Relaxed structures from a DFT study of interstitial H in La2O3 (P-3m1)

They can include metastable forms and reference structures, such as a clean host or a free molecule. Learned potentials proposed many of the starting structures, and made any amorphous part.

A periodic cell (HLa24O36, charge +1), relaxed in r2SCAN:
61
Lattice="7.8705 0 -6.1266 -3.9353 6.8161 -6.1266 3.9353 6.8161 6.1266" pbc="T T T"
O 5.912 5.636 -8.301
O 1.925 5.664 -8.282
O 3.967 9.111 -8.31
La 3.905 4.552 -7.63
La 2.03 7.942 -7.633
La 5.868 7.891 -7.636
O 3.943 6.825 -6.193
O 7.818 0.01 -6.086
O 1.97 3.426 -6.132
O 5.923 3.373 -6.113
O 7.875 6.793 -6.107
O 0.055 6.877 -6.133
O 5.884 10.252 -6.118
La 4.01 2.287 -4.663
La 7.892 2.317 -4.6
La -1.947 5.631 -4.582
La 1.995 5.671 -4.62
La 5.931 5.706 -4.63
La 0.015 9.027 -4.643
La 3.913 9.123 -4.588
La 7.871 9.089 -4.619
La 5.829 12.466 -4.576
O 5.966 1.102 -3.984
O 0.016 4.532 -3.963
O 3.965 4.565 -3.981
O 7.889 4.56 -3.958
O -1.984 7.905 -3.981
O 5.884 7.98 -3.96
O 7.853 11.378 -3.959
O 1.998 7.941 -3.944
O 3.841 11.399 -3.856
O 0.029 2.253 -2.163
O 4.05 2.326 -2.223
O 1.988 5.664 -2.159
O 5.922 5.719 -2.191
O 9.865 5.683 -2.168
O -0.013 8.984 -2.19
O 7.87 9.096 -2.173
O 3.927 9.111 -2.131
O 1.779 12.603 -1.913
La 2.117 1.303 -1.556
La 0.015 4.531 -1.49
La 3.992 4.579 -1.513
La 7.866 4.569 -1.491
La 1.979 7.927 -1.489
La 5.902 7.979 -1.5
La 9.815 7.97 -1.537
La -0.091 11.174 -1.537
La 3.879 11.385 -1.443
H 0.53 13.333 -0.68
O 2.009 3.377 -0.039
O 5.944 3.454 0.01
O 7.895 6.794 0.001
O 1.94 10.174 0.016
O 3.98 6.792 0.053
La 1.978 5.686 1.518
La 5.848 5.697 1.544
La 3.962 9.071 1.514
O 3.934 4.483 2.191
O 1.974 7.955 2.174
O 5.97 7.972 2.175

A periodic cell (HLa24O36, charge -1), relaxed in r2SCAN:
61
Lattice="7.8705 0 -6.1266 -3.9353 6.8161 -6.1266 3.9353 6.8161 6.1266" pbc="T T T"
O 5.815 5.604 -8.274
O 1.946 5.687 -8.282
O 3.946 9.101 -8.309
La 5.954 7.899 -7.717
La 3.878 4.518 -7.617
La 1.999 7.965 -7.627
O 5.848 3.379 -6.093
O -0.003 6.818 -6.073
O 3.944 6.832 -6.15
O 5.897 10.29 -6.096
La 7.811 2.315 -4.666
La 5.866 5.682 -4.662
La 3.996 9.125 -4.663
La 7.888 9.126 -4.661
La 3.926 2.275 -4.621
La -1.892 5.705 -4.568
La 1.914 5.745 -4.568
La -0.025 9.012 -4.57
La 5.904 12.506 -4.622
O 0.027 4.434 -4.017
O 3.919 4.54 -3.981
O 7.856 4.573 -3.997
O -2.084 7.992 -4.017
O 2.054 8.039 -4.016
O 5.931 7.956 -3.997
O 7.87 11.382 -3.981
O 5.892 1.14 -3.939
O 3.939 11.374 -3.938
H 0.001 6.82 -3.098
O -0.013 2.286 -2.181
O 3.943 2.26 -2.156
O 5.906 5.688 -2.221
O 9.834 5.687 -2.22
O 3.935 9.077 -2.18
O 7.87 9.09 -2.22
O 1.978 12.519 -2.155
O 2.081 5.651 -2.146
O -0.029 9.21 -2.148
La 0.024 4.625 -1.587
La 1.889 7.942 -1.589
La 1.946 1.168 -1.5
La 3.992 4.518 -1.491
La 7.869 4.549 -1.536
La 5.903 7.956 -1.534
La 9.838 7.957 -1.537
La 3.923 11.332 -1.504
La -0.001 11.43 -1.489
O 5.963 3.455 -0.063
O -0.001 6.82 -0.084
O 11.737 6.853 -0.064
O 5.907 10.156 -0.063
O 1.957 3.416 -0.018
O 3.992 6.79 0.034
O 7.87 6.821 -0.024
O 1.969 10.217 -0.021
La 1.987 5.654 1.467
La 5.907 5.681 1.506
La 3.931 9.024 1.462
O 3.95 4.537 2.146
O 1.953 7.933 2.129
O 5.905 7.949 2.19

A periodic cell (HLa24O36, atomic moments summing to 0.7 μB), relaxed in r2SCAN:
61
Lattice="7.8705 0 -6.1266 -3.9353 6.8161 -6.1266 3.9353 6.8161 6.1266" pbc="T T T"
O 1.961 5.686 -8.299
O 5.879 5.663 -8.307
O 3.936 9.098 -8.309
La 5.906 7.945 -7.659
La 3.917 4.538 -7.647
La 1.976 7.962 -7.649
O 5.896 3.398 -6.119
O -0.001 6.821 -6.099
O 3.938 6.823 -6.145
O 5.891 10.244 -6.121
La 3.938 2.275 -4.63
La 7.85 2.289 -4.639
La -1.955 5.684 -4.628
La 1.96 5.698 -4.628
La 5.893 5.682 -4.637
La -0.009 9.081 -4.629
La 3.955 9.104 -4.638
La 7.872 9.102 -4.636
La 5.899 12.499 -4.629
O 5.902 1.137 -3.963
O 0.007 4.517 -3.985
O 3.931 4.545 -3.979
O 7.867 4.556 -3.983
O -2 7.965 -3.984
O 1.99 7.98 -3.985
O 5.91 7.956 -3.984
O 3.933 11.366 -3.961
O 7.868 11.369 -3.978
H 0 6.822 -3.078
O -0.005 2.278 -2.181
O 3.937 2.271 -2.174
O 1.998 5.679 -2.18
O 5.899 5.688 -2.197
O 9.836 5.682 -2.196
O -0.01 9.124 -2.18
O 3.937 9.089 -2.182
O 7.874 9.094 -2.195
O 1.97 12.506 -2.173
La 1.959 1.146 -1.523
La 3.952 4.54 -1.522
La 0.007 4.562 -1.533
La 7.864 4.551 -1.528
La 1.953 7.96 -1.533
La 5.907 7.96 -1.529
La 9.838 7.951 -1.528
La -0.003 11.386 -1.521
La 3.933 11.354 -1.522
O -0.001 6.82 -0.059
O 1.962 3.415 -0.018
O 5.911 3.433 -0.04
O 3.952 6.823 0.007
O 7.869 6.82 -0.018
O 1.965 10.223 -0.018
O 5.914 10.21 -0.039
La 1.974 5.678 1.49
La 5.902 5.688 1.497
La 3.934 9.069 1.489
O 3.939 4.547 2.149
O 1.962 7.95 2.144
O 5.904 7.957 2.164
O 3.913 6.818 6.087

A periodic cell (HLa24O36, charge +1), relaxed in r2SCAN:
61
Lattice="7.8705 0 -6.1266 -3.9353 6.8161 -6.1266 3.9353 6.8161 6.1266" pbc="T T T"
O 3.919 9.009 -8.351
O 1.98 5.649 -8.314
O 5.913 5.664 -8.305
La 1.937 7.911 -7.651
La 3.95 4.519 -7.635
La 5.895 7.924 -7.648
O 5.923 3.384 -6.166
O -0.002 6.82 -6.209
O 5.851 10.231 -6.167
O 3.928 6.813 -6.141
O 7.865 6.829 -6.083
La 7.861 2.224 -4.67
La 3.892 9.127 -4.672
La 3.953 2.342 -4.61
La -1.967 5.654 -4.63
La 1.99 5.717 -4.63
La 5.93 5.728 -4.609
La -0.038 9.106 -4.633
La 7.88 9.072 -4.611
La 5.939 12.461 -4.605
O 5.864 1.107 -3.986
O 7.858 4.492 -3.973
O 0.024 4.578 -3.981
O -1.966 7.927 -3.987
O 1.934 7.976 -3.987
O 5.859 8 -3.971
O 7.879 11.329 -3.955
O 3.91 11.419 -3.992
O 3.969 4.593 -3.949
O 0.071 2.317 -2.217
O 3.955 2.326 -2.189
O 1.985 5.72 -2.177
O -0.034 9.105 -2.178
O 3.871 9.147 -2.225
O 1.915 12.512 -2.189
O 5.983 5.745 -2.127
O 9.746 5.732 -2.129
O 7.877 9.021 -2.142
La 7.857 4.383 -1.562
La 9.969 8.041 -1.555
La 5.774 8.05 -1.557
La 2.017 1.155 -1.524
La 0.034 4.573 -1.516
La 3.961 4.599 -1.499
La 1.937 7.993 -1.526
La -0.05 11.374 -1.497
La 3.899 11.411 -1.531
H 7.864 6.795 -0.899
O 1.988 3.433 -0.017
O 5.913 3.419 -0.027
O 11.785 6.837 -0.027
O 3.95 6.876 -0.039
O 1.955 10.248 -0.017
O 5.891 10.216 -0.031
O 7.87 6.847 0.059
La 1.918 5.694 1.517
La 5.841 5.684 1.515
La 3.98 9.125 1.463
O 5.949 7.957 2.142
O 3.884 4.569 2.178
O 2.015 7.984 2.155

A periodic cell (HLa24O36, charge +1), relaxed in r2SCAN:
61
Lattice="7.8705 0 -6.1266 -3.9353 6.8161 -6.1266 3.9353 6.8161 6.1266" pbc="T T T"
O 1.948 5.668 -8.306
O 5.861 5.696 -8.344
O 3.884 9.062 -8.32
La 3.922 4.545 -7.652
La 5.872 7.967 -7.67
La 1.912 7.94 -7.624
O 5.941 3.415 -6.167
O -0.057 6.747 -6.198
O 3.927 6.813 -6.157
O 5.908 10.199 -6.229
La -2.001 5.673 -4.663
La 5.965 5.673 -4.682
La 7.805 2.237 -4.61
La 3.879 2.256 -4.611
La 1.991 5.625 -4.629
La 0.029 9.024 -4.622
La 3.951 9.03 -4.647
La 7.904 9.093 -4.647
La 5.876 12.485 -4.634
O -0.024 4.543 -3.982
O 3.995 4.542 -3.988
O 7.928 4.501 -3.991
O 1.977 7.895 -3.983
O 5.936 7.949 -4.002
O -1.99 7.97 -4.004
O 3.955 11.304 -4
O 7.843 11.353 -3.983
O 5.843 1.13 -3.946
O 1.991 5.592 -2.172
O 5.99 5.696 -2.239
O 9.86 5.691 -2.202
O 0.016 9.022 -2.208
O 3.947 9.031 -2.195
O 7.897 9.095 -2.193
O 1.96 12.364 -2.244
O 0.07 2.283 -2.149
O 3.813 2.303 -2.105
La 1.936 0.913 -1.568
La -0.091 4.592 -1.562
La 4.084 4.62 -1.575
La 7.926 4.527 -1.533
La 1.982 7.892 -1.519
La 5.949 7.95 -1.532
La 9.856 7.954 -1.515
La -0.032 11.288 -1.53
La 3.94 11.297 -1.536
H 2.094 3.286 -0.893
O 3.968 6.755 -0.057
O 0.024 13.585 -0.05
O 1.932 3.428 0.044
O 5.894 3.414 -0.034
O 0.02 6.767 -0.017
O 7.892 6.803 -0.03
O 1.963 10.184 -0.019
O 5.915 10.185 0.031
La 5.901 5.591 1.445
La 1.984 5.722 1.506
La 3.965 9.087 1.504
O 3.9 4.474 2.127
O 5.894 7.857 2.149
O 2.003 7.967 2.166

A periodic cell (HLa48O72, charge +1), relaxed in r2SCAN:
121
Lattice="-11.8058 -6.8161 0 0 -13.6322 0 -7.8705 0 12.2532" pbc="T T T"
O -7.881 -13.638 0.001
O -3.931 -13.633 0.012
O -9.882 -10.286 0.003
O -5.924 -10.226 0.002
O -1.969 -10.246 0.014
O -0.011 -6.847 0.013
O -5.898 -3.404 0.008
O -0.063 -13.615 0.059
La -11.807 -18.135 1.539
La -9.838 -14.769 1.528
La -5.918 -14.777 1.52
La -11.81 -11.379 1.533
La -7.874 -11.386 1.523
La -3.925 -11.379 1.517
La -5.896 -7.968 1.512
La -1.966 -7.96 1.52
La -7.862 -4.558 1.528
La -3.948 -4.556 1.518
La -2.023 -1.173 1.539
La -9.814 -7.99 1.551
O -11.799 -15.903 2.189
O -7.882 -15.917 2.18
O -9.846 -12.508 2.196
O -5.902 -12.502 2.173
O -1.936 -12.526 2.153
O -11.814 -9.08 2.161
O -7.873 -9.106 2.165
O -3.933 -9.101 2.171
O -9.857 -5.708 2.157
O -5.899 -5.699 2.18
O -1.981 -5.691 2.178
O -3.957 -2.288 2.178
O -11.808 -18.169 3.959
O -13.775 -14.775 3.967
O -9.837 -14.769 3.986
O -5.925 -14.77 3.959
O -11.823 -11.359 3.982
O -7.874 -11.378 3.977
O -3.919 -11.379 3.962
O -13.8 -7.974 3.954
O -9.832 -7.977 3.957
O -5.906 -7.971 3.958
O -7.881 -4.567 3.971
O -3.946 -4.55 3.961
La -13.759 -19.337 4.617
La -11.808 -15.902 4.645
La -7.877 -15.925 4.629
La -13.799 -12.505 4.627
La -9.854 -12.495 4.638
La -5.894 -12.505 4.624
La -11.821 -9.082 4.624
La -7.863 -9.108 4.638
La -3.933 -9.097 4.617
La -9.854 -5.7 4.619
La -5.898 -5.7 4.622
La -3.968 -2.28 4.643
O -13.772 -17.054 6.135
O -11.815 -13.637 6.148
O -9.847 -10.235 6.145
O -5.903 -10.233 6.127
O -11.822 -6.839 6.087
O -7.875 -6.837 6.131
O -3.94 -6.812 6.111
O -9.845 -3.424 6.136
O -5.908 -3.396 6.134
O -3.958 -0.023 6.134
O -7.853 -13.653 6.196
O -13.832 -10.204 6.164
La -15.702 -18.158 7.594
La -13.772 -14.749 7.637
La -11.833 -11.359 7.629
La -9.858 -7.99 7.632
La -5.904 -7.971 7.639
La -7.883 -4.606 7.598
La -11.803 -4.549 7.638
La -9.837 -14.777 7.657
La -7.873 -11.378 7.655
La -15.772 -11.334 7.66
La -13.828 -7.966 7.655
La -5.97 -1.11 7.675
O -15.73 -15.888 8.284
O -11.804 -15.902 8.306
O -13.803 -12.479 8.301
O -9.861 -12.496 8.306
O -5.859 -12.475 8.318
O -11.846 -9.091 8.296
O -7.878 -9.114 8.305
O -13.762 -5.701 8.286
O -9.862 -5.722 8.281
O -5.898 -5.7 8.289
O -7.88 -2.341 8.319
O -15.848 -9.043 8.383
O -15.666 -18.126 10.041
O -7.893 -4.654 10.045
O -17.712 -14.793 10.087
O -9.823 -14.775 10.113
O -13.764 -14.746 10.087
O -11.831 -11.359 10.079
O -7.866 -11.394 10.114
O -15.767 -11.336 10.106
O -13.818 -7.968 10.102
O -9.86 -7.994 10.082
O -11.799 -4.547 10.086
O -17.904 -7.854 10.325
La -17.582 -19.157 10.712
La -15.716 -15.869 10.743
La -11.817 -15.905 10.749
La -17.707 -12.533 10.75
La -9.895 -12.477 10.722
La -11.846 -9.096 10.748
La -7.884 -9.101 10.749
La -13.753 -5.689 10.747
La -9.871 -5.742 10.741
La -7.957 -2.479 10.713
La -13.8 -12.475 10.75
La -15.807 -9.064 10.79
H -19.193 -7.108 11.561
O -17.686 -17.057 12.239
O -15.714 -6.769 12.245
O -11.811 -6.831 12.24
O -9.828 -3.438 12.241

A periodic cell (HLa48O72, charge -1), relaxed in r2SCAN:
121
Lattice="-11.8058 -6.8161 0 0 -13.6322 0 -7.8705 0 12.2532" pbc="T T T"
O -7.875 -13.65 0.002
O -1.983 -10.213 0.001
O -7.872 -6.816 0.035
O -1.951 -3.402 0.001
La -11.85 -18.146 1.502
La -9.838 -14.787 1.509
La -5.901 -14.785 1.509
La -11.792 -11.351 1.508
La -7.876 -11.414 1.501
La -3.952 -11.357 1.508
La -1.985 -7.946 1.507
La -3.887 -4.522 1.501
La -1.955 -1.126 1.508
La -9.777 -7.916 1.574
La -5.966 -7.918 1.573
La -7.87 -4.616 1.574
O -7.871 -9.203 2.135
O -9.937 -5.622 2.136
O -5.804 -5.624 2.135
O -11.814 -15.889 2.174
O -7.868 -15.909 2.156
O -9.848 -12.511 2.175
O -5.901 -12.509 2.173
O -1.98 -12.493 2.174
O -11.804 -9.084 2.155
O -3.942 -9.09 2.155
O -1.951 -5.682 2.175
O -3.927 -2.263 2.173
H -7.87 -6.816 3.065
O -11.802 -18.175 3.979
O -13.763 -14.771 3.96
O -9.842 -14.757 3.961
O -5.895 -14.755 3.959
O -11.815 -11.369 3.961
O -7.874 -11.357 3.979
O -3.93 -11.376 3.959
O -13.791 -7.95 3.96
O -9.937 -8.008 3.999
O -5.806 -8.01 3.998
O -3.938 -4.548 3.979
O -7.87 -4.431 3.999
La -13.759 -19.319 4.626
La -11.792 -15.909 4.624
La -7.867 -15.853 4.634
La -13.787 -12.506 4.625
La -9.842 -12.48 4.626
La -5.905 -12.479 4.625
La -11.854 -9.11 4.632
La -3.893 -9.118 4.632
La -7.872 -9.018 4.562
La -9.778 -5.714 4.562
La -5.964 -5.716 4.562
La -3.95 -2.281 4.625
O -13.76 -17.051 6.133
O -11.808 -13.633 6.144
O -7.867 -13.616 6.133
O -13.791 -10.23 6.133
O -7.87 -6.817 6.099
O -9.841 -17.01 6.162
O -15.714 -13.646 6.161
O -9.863 -10.241 6.161
O -5.885 -10.246 6.157
O -15.742 -6.816 6.16
O -11.834 -6.821 6.158
O -5.894 -3.381 6.158
La -13.775 -14.767 7.647
La -9.841 -14.771 7.646
La -15.752 -11.368 7.626
La -11.803 -11.361 7.645
La -7.871 -11.348 7.624
La -9.855 -7.962 7.626
La -5.885 -7.963 7.626
La -11.794 -4.552 7.625
La -7.869 -4.525 7.626
La -15.745 -18.186 7.657
La -13.782 -7.944 7.657
La -5.893 -1.133 7.657
O -15.734 -15.917 8.309
O -11.809 -15.906 8.302
O -13.773 -12.494 8.302
O -9.836 -12.498 8.301
O -5.911 -12.493 8.316
O -15.74 -9.096 8.317
O -11.821 -9.088 8.307
O -7.869 -9.075 8.283
O -13.768 -5.675 8.317
O -9.826 -5.688 8.284
O -5.914 -5.687 8.284
O -7.863 -2.26 8.307
O -15.742 -18.188 10.104
O -17.701 -14.772 10.072
O -13.777 -14.767 10.086
O -9.838 -14.771 10.085
O -15.748 -11.373 10.081
O -11.804 -11.358 10.085
O -7.879 -11.347 10.079
O -9.845 -7.958 10.071
O -17.697 -7.945 10.105
O -13.786 -7.945 10.105
O -11.792 -4.544 10.081
O -7.872 -4.537 10.072
La -11.808 -15.904 10.742
La -17.719 -12.5 10.731
La -13.772 -12.495 10.741
La -9.838 -12.498 10.741
La -7.869 -9.078 10.73
La -9.83 -5.688 10.731
La -17.726 -19.298 10.76
La -15.741 -15.917 10.765
La -15.742 -9.108 10.763
La -11.818 -9.081 10.764
La -13.757 -5.67 10.762
La -7.86 -2.265 10.763
O -17.729 -17.018 12.23
O -13.748 -17.023 12.226
O -11.805 -13.632 12.243
O -7.898 -13.619 12.225
O -17.718 -10.253 12.229
O -13.771 -10.255 12.226
O -11.777 -6.811 12.23
O -7.871 -6.816 12.228

A periodic cell (HLa48O72, charge +1), relaxed in r2SCAN:
121
Lattice="-11.8058 -6.8161 0 0 -13.6322 0 -7.8705 0 12.2532" pbc="T T T"
O -9.828 -17.036 0.006
O -9.855 -10.221 0.007
O -3.938 -6.838 0.005
O -3.937 -13.622 0.075
La -11.809 -18.186 1.527
La -9.856 -14.775 1.52
La -5.957 -14.797 1.538
La -11.798 -11.38 1.521
La -7.87 -11.363 1.525
La -3.935 -11.307 1.538
La -9.832 -7.966 1.51
La -5.903 -7.946 1.511
La -1.964 -7.944 1.521
La -7.887 -4.553 1.511
La -3.942 -4.55 1.526
La -1.926 -1.169 1.539
O -11.814 -15.914 2.178
O -7.89 -15.912 2.171
O -9.834 -12.502 2.177
O -5.879 -12.513 2.153
O -1.995 -12.518 2.155
O -11.8 -9.107 2.169
O -7.865 -9.089 2.169
O -3.932 -9.076 2.174
O -9.841 -5.695 2.168
O -5.916 -5.68 2.167
O -1.971 -5.677 2.176
O -3.943 -2.248 2.154
O -11.817 -18.195 3.966
O -13.766 -14.76 3.969
O -9.856 -14.769 3.969
O -5.926 -14.778 3.954
O -11.803 -11.378 3.969
O -7.856 -11.364 3.965
O -3.933 -11.343 3.955
O -13.762 -7.971 3.954
O -9.838 -7.968 3.954
O -5.899 -7.948 3.955
O -7.885 -4.546 3.954
O -3.947 -4.535 3.966
La -13.788 -19.329 4.614
La -11.815 -15.92 4.63
La -7.895 -15.909 4.638
La -13.784 -12.49 4.629
La -9.827 -12.499 4.628
La -5.888 -12.504 4.613
La -11.797 -9.107 4.637
La -7.86 -9.081 4.617
La -3.929 -9.072 4.638
La -9.836 -5.701 4.615
La -5.923 -5.68 4.617
La -3.945 -2.261 4.616
O -13.777 -17.046 6.132
O -7.872 -13.636 6.133
O -3.94 -13.636 6.089
O -13.777 -10.228 6.133
O -9.835 -10.23 6.13
O -5.884 -10.216 6.138
O -11.808 -6.845 6.136
O -7.873 -6.819 6.111
O -3.94 -6.813 6.132
O -9.844 -3.417 6.13
O -5.931 -3.401 6.138
O -11.81 -13.636 6.193
La -15.723 -18.166 7.638
La -15.784 -11.338 7.603
La -7.834 -11.343 7.603
La -13.778 -7.981 7.637
La -9.833 -7.98 7.639
La -5.889 -7.939 7.64
La -11.811 -4.598 7.599
La -7.897 -4.542 7.644
La -5.93 -1.129 7.639
La -13.752 -14.758 7.667
La -9.868 -14.759 7.666
La -11.809 -11.388 7.665
O -11.81 -15.966 8.309
O -15.705 -15.882 8.326
O -13.822 -12.473 8.309
O -9.797 -12.474 8.309
O -5.878 -12.494 8.289
O -15.765 -9.07 8.289
O -11.806 -9.133 8.322
O -7.851 -9.076 8.293
O -13.787 -5.711 8.287
O -9.836 -5.712 8.293
O -5.931 -5.674 8.294
O -7.917 -2.256 8.327
O -15.72 -18.163 10.088
O -17.687 -14.754 10.091
O -15.812 -11.323 10.058
O -7.806 -11.328 10.058
O -13.778 -7.987 10.087
O -9.836 -7.987 10.089
O -17.743 -7.942 10.089
O -11.812 -4.635 10.051
O -7.902 -4.536 10.094
O -13.694 -14.723 10.162
O -9.926 -14.727 10.16
O -11.809 -11.446 10.152
La -17.671 -19.302 10.744
La -11.81 -16.087 10.717
La -17.751 -12.482 10.748
La -13.915 -12.412 10.718
La -9.704 -12.417 10.718
La -15.78 -9.062 10.742
La -7.838 -9.068 10.746
La -13.789 -5.728 10.742
La -9.836 -5.73 10.747
La -15.719 -15.891 10.754
La -11.807 -9.118 10.752
La -7.904 -2.262 10.754
H -11.814 -13.665 11.363
O -15.747 -13.608 12.247
O -7.873 -13.614 12.245
O -13.797 -10.237 12.245
O -9.817 -10.24 12.249
O -15.746 -6.822 12.237
O -13.752 -3.427 12.238
O -9.877 -3.429 12.239
O -7.873 -6.821 12.25

A periodic cell (HLa24O36, net moment 1 μB), relaxed in HSE06:
61
Lattice="7.8705 0 -6.1266 -3.9353 6.8161 -6.1266 3.9353 6.8161 6.1266" pbc="T T T"
O 1.962 5.685 -8.306
O 5.884 5.667 -8.308
O 3.936 9.096 -8.311
La 3.92 4.54 -7.656
La 5.906 7.945 -7.664
La 1.975 7.959 -7.659
O 5.899 3.401 -6.125
O -0.001 6.822 -6.111
O 3.937 6.822 -6.144
O 5.893 10.237 -6.127
La 3.937 2.277 -4.624
La 7.853 2.286 -4.631
La -1.956 5.685 -4.622
La 1.96 5.697 -4.622
La 5.893 5.683 -4.628
La -0.008 9.082 -4.622
La 3.951 9.102 -4.63
La 7.873 9.1 -4.628
La 5.9 12.499 -4.625
O 5.901 1.138 -3.966
O 0.006 4.522 -3.98
O 3.931 4.547 -3.976
O 7.865 4.553 -3.979
O -1.994 7.964 -3.98
O 1.986 7.975 -3.98
O 5.908 7.958 -3.979
O 3.933 11.366 -3.965
O 7.869 11.367 -3.977
H -0.001 6.822 -3.08
O -0.004 2.277 -2.184
O 3.938 2.274 -2.179
O 1.992 5.679 -2.182
O 5.901 5.688 -2.194
O 9.836 5.684 -2.194
O -0.008 9.118 -2.182
O 3.935 9.091 -2.184
O 7.872 9.093 -2.194
O 1.968 12.507 -2.179
La 1.961 1.148 -1.532
La 3.95 4.541 -1.529
La 0.007 4.558 -1.537
La 7.866 4.55 -1.535
La 1.955 7.959 -1.537
La 5.904 7.96 -1.534
La 9.838 7.953 -1.536
La -0.002 11.382 -1.529
La 3.931 11.358 -1.531
O 1.964 3.414 -0.016
O 5.907 3.428 -0.034
O -0.001 6.819 -0.047
O 3.947 6.824 0.001
O 7.869 6.821 -0.017
O 1.966 10.225 -0.017
O 5.912 10.218 -0.034
La 1.972 5.677 1.499
La 5.901 5.687 1.502
La 3.935 9.074 1.496
O 1.965 7.95 2.147
O 3.937 4.547 2.15
O 5.904 7.957 2.162
O 3.919 6.817 6.093

A periodic cell (HLa24O36, charge +1), relaxed in DD-RSH-CAM:
61
Lattice="7.8705 0 -6.1266 -3.9353 6.8161 -6.1266 3.9353 6.8161 6.1266" pbc="T T T"
O 5.913 5.636 -8.3
O 1.926 5.665 -8.285
O 3.964 9.111 -8.308
La 3.905 4.551 -7.645
La 2.027 7.941 -7.646
La 5.867 7.891 -7.648
O 3.943 6.825 -6.194
O 7.814 0.013 -6.082
O 1.971 3.425 -6.133
O 5.925 3.373 -6.113
O 7.875 6.792 -6.108
O 0.055 6.878 -6.133
O 5.888 10.256 -6.12
La 4.012 2.29 -4.65
La 7.891 2.32 -4.581
La -1.945 5.628 -4.565
La 1.996 5.67 -4.605
La 5.933 5.709 -4.612
La 0.013 9.024 -4.63
La 3.915 9.122 -4.575
La 7.873 9.091 -4.609
La 5.825 12.466 -4.56
O 5.965 1.103 -3.981
O 0.016 4.532 -3.96
O 3.967 4.566 -3.981
O 7.891 4.561 -3.953
O -1.986 7.903 -3.978
O 5.887 7.983 -3.959
O 7.851 11.379 -3.958
O 1.998 7.941 -3.945
O 3.841 11.399 -3.855
O 0.03 2.252 -2.165
O 4.044 2.322 -2.224
O 1.989 5.663 -2.161
O 5.922 5.719 -2.189
O 9.866 5.684 -2.168
O -0.016 8.988 -2.193
O 7.87 9.096 -2.178
O 3.925 9.109 -2.134
O 1.784 12.599 -1.92
La 2.116 1.296 -1.569
La 9.813 7.973 -1.553
La -0.087 11.177 -1.552
La 0.019 4.529 -1.504
La 3.991 4.577 -1.528
La 7.868 4.571 -1.5
La 1.976 7.927 -1.507
La 5.901 7.98 -1.515
La 3.88 11.382 -1.456
H 0.516 13.342 -0.67
O 2.009 3.37 -0.039
O 5.943 3.453 0.01
O 7.896 6.797 0.002
O 1.939 10.172 0.014
O 3.98 6.791 0.05
La 1.982 5.685 1.532
La 3.963 9.071 1.527
La 5.847 5.699 1.554
O 3.936 4.482 2.191
O 1.974 7.953 2.175
O 5.972 7.973 2.176

A periodic cell (HLa24O36, charge -1), relaxed in DD-RSH-CAM:
61
Lattice="7.8705 0 -6.1266 -3.9353 6.8161 -6.1266 3.9353 6.8161 6.1266" pbc="T T T"
O 5.823 5.607 -8.279
O 1.949 5.683 -8.284
O 3.948 9.1 -8.307
La 5.954 7.896 -7.726
La 3.888 4.517 -7.641
La 2.002 7.96 -7.644
O 5.848 3.374 -6.091
O -0.003 6.823 -6.079
O 3.944 6.828 -6.146
O 5.892 10.295 -6.093
La 3.93 2.28 -4.605
La 7.816 2.305 -4.647
La -1.887 5.704 -4.557
La 1.909 5.748 -4.558
La 5.868 5.684 -4.641
La -0.027 9.013 -4.556
La 3.987 9.126 -4.646
La 7.887 9.122 -4.641
La 5.906 12.504 -4.605
O 0.028 4.438 -4.012
O 3.918 4.545 -3.983
O 7.856 4.564 -3.997
O -2.079 7.987 -4.011
O 2.048 8.037 -4.011
O 5.923 7.96 -3.997
O 7.873 11.38 -3.984
O 5.892 1.138 -3.937
O 3.938 11.374 -3.936
H 0 6.819 -3.089
O -0.013 2.287 -2.179
O 3.946 2.264 -2.158
O 2.074 5.656 -2.151
O 5.908 5.688 -2.221
O 9.833 5.689 -2.221
O 3.933 9.079 -2.179
O 7.87 9.087 -2.221
O -0.031 9.201 -2.151
O 1.972 12.518 -2.158
La 7.871 4.55 -1.553
La 0.025 4.626 -1.599
La 1.886 7.943 -1.599
La 5.902 7.956 -1.553
La 9.837 7.958 -1.554
La 1.947 1.17 -1.517
La 3.986 4.525 -1.514
La 3.919 11.335 -1.516
La -0.006 11.421 -1.513
O 5.962 3.46 -0.069
O -0.001 6.82 -0.08
O 11.733 6.849 -0.068
O 5.914 10.154 -0.067
O 1.958 3.416 -0.018
O 3.998 6.792 0.035
O 7.869 6.821 -0.019
O 1.966 10.217 -0.019
La 1.984 5.654 1.485
La 5.903 5.679 1.521
La 3.937 9.031 1.48
O 3.947 4.537 2.144
O 1.96 7.936 2.129
O 5.91 7.949 2.19

A periodic cell (HLa24O36, net moment 1 μB), relaxed in DD-RSH-CAM:
61
Lattice="7.8705 0 -6.1266 -3.9353 6.8161 -6.1266 3.9353 6.8161 6.1266" pbc="T T T"
O 1.963 5.685 -8.308
O 5.887 5.668 -8.311
O 3.935 9.095 -8.312
La 3.922 4.54 -7.663
La 5.905 7.946 -7.667
La 1.974 7.96 -7.664
O 5.9 3.401 -6.125
O -0.001 6.822 -6.112
O 3.937 6.822 -6.144
O 5.891 10.237 -6.127
La 3.938 2.277 -4.62
La 7.854 2.285 -4.624
La -1.957 5.683 -4.618
La 1.962 5.696 -4.619
La 5.895 5.683 -4.622
La -0.008 9.084 -4.618
La 3.949 9.102 -4.624
La 7.872 9.099 -4.622
La 5.9 12.498 -4.62
O 5.901 1.137 -3.964
O 0.006 4.526 -3.977
O 3.932 4.547 -3.975
O 7.866 4.552 -3.977
O -1.991 7.962 -3.977
O 1.983 7.974 -3.977
O 5.907 7.958 -3.977
O 3.932 11.367 -3.963
O 7.869 11.366 -3.975
H -0.001 6.822 -3.08
O -0.003 2.277 -2.186
O 3.937 2.275 -2.181
O 1.988 5.681 -2.185
O 5.901 5.689 -2.196
O 9.835 5.683 -2.196
O -0.008 9.114 -2.185
O 3.935 9.093 -2.185
O 7.873 9.093 -2.196
O 1.967 12.506 -2.181
La 1.962 1.147 -1.537
La 3.949 4.543 -1.536
La 7.865 4.55 -1.539
La 0.007 4.556 -1.54
La 1.956 7.96 -1.54
La 5.905 7.962 -1.539
La 9.839 7.952 -1.54
La -0.003 11.38 -1.536
La 3.932 11.359 -1.537
O 1.964 3.414 -0.016
O 5.906 3.429 -0.034
O -0.001 6.819 -0.047
O 3.947 6.826 0.001
O 7.869 6.821 -0.018
O 1.966 10.225 -0.017
O 5.914 10.218 -0.033
La 1.971 5.679 1.504
La 5.9 5.688 1.507
La 3.936 9.075 1.503
O 1.966 7.952 2.149
O 3.936 4.548 2.152
O 5.905 7.957 2.164
O 3.919 6.816 6.093
